Relaxed structures: CaB2PtO6

Biaxial strain was applied to CaB2PtO6 in the (10-10) plane. Positive strain is tensile. The atoms and the rest of the lattice relaxed, so that the only stress is the imposed one.

CaB2PtO6 (R-3), relaxed in SCAN (VASP):
{"group": "R-3", "cell": {"a": 4.793, "c": 15.999}, "sites": [["B", "6c", 0, 0, 0.2347], ["Ca", "3a", 0, 0, 0], ["O", "18f", 0.0275, 0.2992, 0.2394], ["Pt", "3b", 0, 0, 0.5]]}

CaB2PtO6 (R-3), +0.5% biaxial strain in the (10-10) plane, relaxed in PBE (VASP):
{"group": "P-1", "cell": {"a": 4.834, "b": 4.836, "c": 6.107, "alpha": 90.41, "beta": 113.2, "gamma": 119.56}, "sites": [["B", "2i", 0.4685, 0.2336, 0.7033], ["Ca", "1a", 0, 0, 0], ["O", "2i", 0.2067, 0.2661, 0.7182], ["O", "2i", 0.2243, 0.491, 0.2813], ["O", "2i", 0.4518, 0.9401, 0.7182], ["Pt", "1g", 0, 0.5, 0.5]]}

CaB2PtO6 (R-3), +0.5% biaxial strain in the (10-10) plane, relaxed in SCAN (VASP):
{"group": "P-1", "cell": {"a": 4.784, "b": 4.784, "c": 6.033, "alpha": 90.4, "beta": 113.26, "gamma": 119.56}, "sites": [["B", "2i", 0.4686, 0.2334, 0.7033], ["Ca", "1a", 0, 0, 0], ["O", "2i", 0.2058, 0.2661, 0.7174], ["O", "2i", 0.2234, 0.491, 0.2818], ["O", "2i", 0.451, 0.9386, 0.7176], ["Pt", "1g", 0, 0.5, 0.5]]}

CaB2PtO6 (R-3), +1% biaxial strain in the (10-10) plane, relaxed in PBE (VASP):
{"group": "P-1", "cell": {"a": 4.825, "b": 4.829, "c": 6.129, "alpha": 90.8, "beta": 112.97, "gamma": 119.12}, "sites": [["B", "2i", 0.4678, 0.2326, 0.7027], ["Ca", "1a", 0, 0, 0], ["O", "2i", 0.2056, 0.2658, 0.7176], ["O", "2i", 0.226, 0.493, 0.2815], ["O", "2i", 0.4512, 0.9387, 0.7175], ["Pt", "1g", 0, 0.5, 0.5]]}

CaB2PtO6 (R-3), +1% biaxial strain in the (10-10) plane, relaxed in SCAN (VASP):
{"group": "P-1", "cell": {"a": 4.774, "b": 4.777, "c": 6.054, "alpha": 90.82, "beta": 113.01, "gamma": 119.1}, "sites": [["B", "2i", 0.4678, 0.2322, 0.7027], ["Ca", "1a", 0, 0, 0], ["O", "2i", 0.2045, 0.2656, 0.7167], ["O", "2i", 0.2253, 0.4931, 0.282], ["O", "2i", 0.4503, 0.937, 0.7169], ["Pt", "1g", 0, 0.5, 0.5]]}

CaB2PtO6 (R-3), +1.5% biaxial strain in the (10-10) plane, relaxed in PBE (VASP):
{"group": "P-1", "cell": {"a": 4.817, "b": 4.823, "c": 6.151, "alpha": 91.19, "beta": 112.74, "gamma": 118.69}, "sites": [["B", "2i", 0.4672, 0.2316, 0.7022], ["Ca", "1a", 0, 0, 0], ["O", "2i", 0.2046, 0.2655, 0.7169], ["O", "2i", 0.2276, 0.495, 0.2817], ["O", "2i", 0.4506, 0.9374, 0.7168], ["Pt", "1g", 0, 0.5, 0.5]]}

CaB2PtO6 (R-3), +1.5% biaxial strain in the (10-10) plane, relaxed in SCAN (VASP):
{"group": "P-1", "cell": {"a": 4.764, "b": 4.77, "c": 6.076, "alpha": 91.23, "beta": 112.76, "gamma": 118.65}, "sites": [["B", "2i", 0.4671, 0.2311, 0.7021], ["Ca", "1a", 0, 0, 0], ["O", "2i", 0.2033, 0.2652, 0.716], ["O", "2i", 0.2271, 0.4952, 0.2822], ["O", "2i", 0.4497, 0.9356, 0.7162], ["Pt", "1g", 0, 0.5, 0.5]]}

CaB2PtO6 (R-3), +1.5% biaxial strain in the (10-10) plane, other dimensions held, relaxed in PBE (VASP):
{"group": "P-1", "cell": {"a": 4.861, "b": 4.861, "c": 6.158, "alpha": 66.94, "beta": 66.94, "gamma": 60.74}, "sites": [["B", "2i", 0.2334, 0.2322, 0.2986], ["Ca", "1a", 0, 0, 0], ["O", "2i", 0.0569, 0.495, 0.7174], ["O", "2i", 0.266, 0.9387, 0.2841], ["O", "2i", 0.4916, 0.7336, 0.7169], ["Pt", "1h", 0.5, 0.5, 0.5]]}

CaB2PtO6 (R-3), +1.5% biaxial strain in the (10-10) plane, other dimensions held, relaxed in SCAN (VASP):
{"group": "P-1", "cell": {"a": 4.81, "b": 4.81, "c": 6.082, "alpha": 66.89, "beta": 66.89, "gamma": 60.74}, "sites": [["B", "2i", 0.2334, 0.232, 0.2987], ["Ca", "1a", 0, 0, 0], ["O", "2i", 0.0582, 0.4949, 0.7168], ["O", "2i", 0.2663, 0.9373, 0.2848], ["O", "2i", 0.4913, 0.7336, 0.716], ["Pt", "1h", 0.5, 0.5, 0.5]]}
